Ni6GeSi5 (Pmm2)

The starting structure is that of NiSi (Pmmn), with 1/6 of the Si replaced by Ge in one ordered arrangement.

The geometry is from PBEsol (VASP, 500 eV cutoff) under symmetry constraints. Values from the machine-learned potential PET-OMat-S follow a separate relaxation.

Computing times, on virtual CPUs of a shared server
Method | k-points | One run
PBEsol (VASP) | 10×11×2 | 4.4 min on 2 CPUs
PET-OMat-S | n/a | under 1 s on 1 CPU
One run is the wall time to compute the 12-atom cell from scratch, at fixed geometry with those k-points, plus any analysis of its bands, orbitals and charges, which differs between methods.

The density of states is a broadened average over interpolated bands, and can be 20% or more from the value at the Fermi level itself. The properties listed below are for a state with no moment on Ni.

data_Ni6GeSi5
_symmetry_space_group_name_H-M 'Pmm2'
_symmetry_Int_Tables_number 25
_cell_length_a 3.022
_cell_length_b 3.265
_cell_length_c 14.083
_cell_angle_alpha 90
_cell_angle_beta 90
_cell_angle_gamma 90
loop_
_atom_site_label
_atom_site_fract_x
_atom_site_fract_y
_atom_site_fract_z
Si1 0 0 0.9433
Si2 0.5 0.5 0.7176
Si3 0 0 0.6132
Si4 0.5 0.5 0.3876
Si5 0 0 0.2826
Ni1 0 0 0.7786
Ni2 0.5 0.5 0.8817
Ni3 0 0 0.4487
Ni4 0.5 0.5 0.552
Ni5 0 0 0.1179
Ni6 0.5 0.5 0.2235
Ge1 0.5 0.5 0.0533

At 0 K, PET-OMat-S finds no imaginary vibration in a supercell of 48 atoms.

Property | Method and value
Formation energy (eV/atom) | PBEsol gives −0.493, PET-OMat-S gives −0.401
Volume per atom (Å³) | PBEsol gives 11.58, PET-OMat-S gives 11.84
Bulk modulus (GPa) | PET-OMat-S gives 168
Density of states within 0.4 eV of E_F (states/eV per atom) | PBEsol gives 0.28

It has no band gap in PBEsol, and the states at the Fermi level are mainly Ni d. The tight-binding model GFN1-xTB disagrees on the volume per atom, giving 13.35 Å³.